Relaxed structures: ScN

In ScN, one Sc atom in 16 was replaced by V, Sn or Hf. All runs used one cell of 32 atoms, in which the atoms and the lattice relaxed.

V substituting for Sc in ScN (Fm-3m), 1 in 16, spin-polarized, relaxed in PBEsol (VASP):
{"group": "Im-3m", "cell": {"a": 8.881}, "sites": [["N", "8c", 0.25, 0.25, 0.25], ["N", "12d", 0, 0.25, 0.5], ["N", "12e", 0, 0, 0.2394], ["Sc", "6b", 0, 0, 0.5], ["Sc", "24h", 0, 0.2492, 0.2492], ["V", "2a", 0, 0, 0]]}

Hf substituting for Sc in ScN (Fm-3m), 1 in 16, relaxed in PBEsol (VASP):
{"group": "Im-3m", "cell": {"a": 8.943}, "sites": [["Hf", "2a", 0, 0, 0], ["N", "8c", 0.25, 0.25, 0.25], ["N", "12d", 0, 0.25, 0.5], ["N", "12e", 0, 0, 0.2466], ["Sc", "6b", 0, 0, 0.5], ["Sc", "24h", 0, 0.251, 0.251]]}
